Relaxed structures: Cs2AgTaSe4

A uniaxial stress strained Cs2AgTaSe4 along [010]. Positive strain is tensile. The atoms and the rest of the lattice relaxed, so that the only stress is the imposed one.

Cs2AgTaSe4 (Fddd), relaxed in optPBE-vdW (VASP):
{"group": "Fddd", "origin": 2, "cell": {"a": 6.21, "b": 14.689, "c": 25.529}, "sites": [["Ag", "8b", 0.125, 0.125, 0.625], ["Cs", "16g", 0.125, 0.125, 0.3055], ["Se", "32h", 0.0927, 0.2767, 0.4313], ["Ta", "8a", 0.125, 0.125, 0.125]]}

Cs2AgTaSe4 (Fddd), -1% uniaxial strain along [010], relaxed in PBEsol (our DFT code):
{"group": "Fddd", "origin": 2, "cell": {"a": 6.045, "b": 14.31, "c": 25.148}, "sites": [["Ag", "8b", 0.125, 0.125, 0.625], ["Cs", "16g", 0.125, 0.125, 0.3051], ["Se", "32h", 0.0975, 0.2757, 0.4312], ["Ta", "8a", 0.125, 0.125, 0.125]]}

Cs2AgTaSe4 (Fddd), -1% uniaxial strain along [010], relaxed in optPBE-vdW (VASP):
{"group": "Fddd", "origin": 2, "cell": {"a": 6.225, "b": 14.538, "c": 25.606}, "sites": [["Ag", "8b", 0.125, 0.125, 0.625], ["Cs", "16g", 0.125, 0.125, 0.3052], ["Se", "32h", 0.0928, 0.276, 0.4312], ["Ta", "8a", 0.125, 0.125, 0.125]]}

Cs2AgTaSe4 (Fddd), -1% uniaxial strain along [010], relaxed in r2SCAN (our DFT code):
{"group": "Fddd", "origin": 2, "cell": {"a": 6.168, "b": 14.575, "c": 25.703}, "sites": [["Ag", "8b", 0.125, 0.125, 0.625], ["Cs", "16g", 0.125, 0.125, 0.3046], ["Se", "32h", 0.0936, 0.2775, 0.43], ["Ta", "8a", 0.125, 0.125, 0.125]]}

Cs2AgTaSe4 (Fddd), +1% uniaxial strain along [010], relaxed in PBEsol (our DFT code):
{"group": "Fddd", "origin": 2, "cell": {"a": 6.024, "b": 14.599, "c": 24.973}, "sites": [["Ag", "8b", 0.125, 0.125, 0.625], ["Cs", "16g", 0.125, 0.125, 0.3059], ["Se", "32h", 0.0973, 0.2771, 0.4315], ["Ta", "8a", 0.125, 0.125, 0.125]]}

Cs2AgTaSe4 (Fddd), +1% uniaxial strain along [010], relaxed in optPBE-vdW (VASP):
{"group": "Fddd", "origin": 2, "cell": {"a": 6.198, "b": 14.832, "c": 25.442}, "sites": [["Ag", "8b", 0.125, 0.125, 0.625], ["Cs", "16g", 0.125, 0.125, 0.3059], ["Se", "32h", 0.0926, 0.2773, 0.4315], ["Ta", "8a", 0.125, 0.125, 0.125]]}

Cs2AgTaSe4 (Fddd), +1% uniaxial strain along [010], relaxed in r2SCAN (our DFT code):
{"group": "Fddd", "origin": 2, "cell": {"a": 6.145, "b": 14.87, "c": 25.524}, "sites": [["Ag", "8b", 0.125, 0.125, 0.625], ["Cs", "16g", 0.125, 0.125, 0.3054], ["Se", "32h", 0.0933, 0.2788, 0.4303], ["Ta", "8a", 0.125, 0.125, 0.125]]}

Cs2AgTaSe4 (Fddd), +2% uniaxial strain along [010], relaxed in PBEsol (our DFT code):
{"group": "Fddd", "origin": 2, "cell": {"a": 6.015, "b": 14.743, "c": 24.891}, "sites": [["Ag", "8b", 0.125, 0.125, 0.625], ["Cs", "16g", 0.125, 0.125, 0.3063], ["Se", "32h", 0.0971, 0.2778, 0.4317], ["Ta", "8a", 0.125, 0.125, 0.125]]}

Cs2AgTaSe4 (Fddd), +2% uniaxial strain along [010], relaxed in optPBE-vdW (VASP):
{"group": "Fddd", "origin": 2, "cell": {"a": 6.187, "b": 14.979, "c": 25.356}, "sites": [["Ag", "8b", 0.125, 0.125, 0.625], ["Cs", "16g", 0.125, 0.125, 0.3064], ["Se", "32h", 0.0924, 0.278, 0.4316], ["Ta", "8a", 0.125, 0.125, 0.125]]}

Cs2AgTaSe4 (Fddd), +2% uniaxial strain along [010], relaxed in r2SCAN (our DFT code):
{"group": "Fddd", "origin": 2, "cell": {"a": 6.135, "b": 15.017, "c": 25.439}, "sites": [["Ag", "8b", 0.125, 0.125, 0.625], ["Cs", "16g", 0.125, 0.125, 0.3058], ["Se", "32h", 0.0932, 0.2795, 0.4305], ["Ta", "8a", 0.125, 0.125, 0.125]]}

Cs2AgTaSe4 (Fddd), +2% uniaxial strain along [010], other dimensions held, relaxed in PBEsol (our DFT code):
{"group": "Fddd", "origin": 2, "cell": {"a": 6.034, "b": 14.743, "c": 25.058}, "sites": [["Ag", "8b", 0.125, 0.125, 0.625], ["Cs", "16g", 0.125, 0.125, 0.3059], ["Se", "32h", 0.0969, 0.2779, 0.4313], ["Ta", "8a", 0.125, 0.125, 0.125]]}

Cs2AgTaSe4 (Fddd), +2% uniaxial strain along [010], other dimensions held, relaxed in optPBE-vdW (VASP):
{"group": "Fddd", "origin": 2, "cell": {"a": 6.211, "b": 14.979, "c": 25.524}, "sites": [["Ag", "8b", 0.125, 0.125, 0.625], ["Cs", "16g", 0.125, 0.125, 0.306], ["Se", "32h", 0.0921, 0.2781, 0.4312], ["Ta", "8a", 0.125, 0.125, 0.125]]}

Cs2AgTaSe4 (Fddd), +2% uniaxial strain along [010], other dimensions held, relaxed in r2SCAN (our DFT code):
{"group": "Fddd", "origin": 2, "cell": {"a": 6.156, "b": 15.017, "c": 25.612}, "sites": [["Ag", "8b", 0.125, 0.125, 0.625], ["Cs", "16g", 0.125, 0.125, 0.3054], ["Se", "32h", 0.0929, 0.2796, 0.4301], ["Ta", "8a", 0.125, 0.125, 0.125]]}
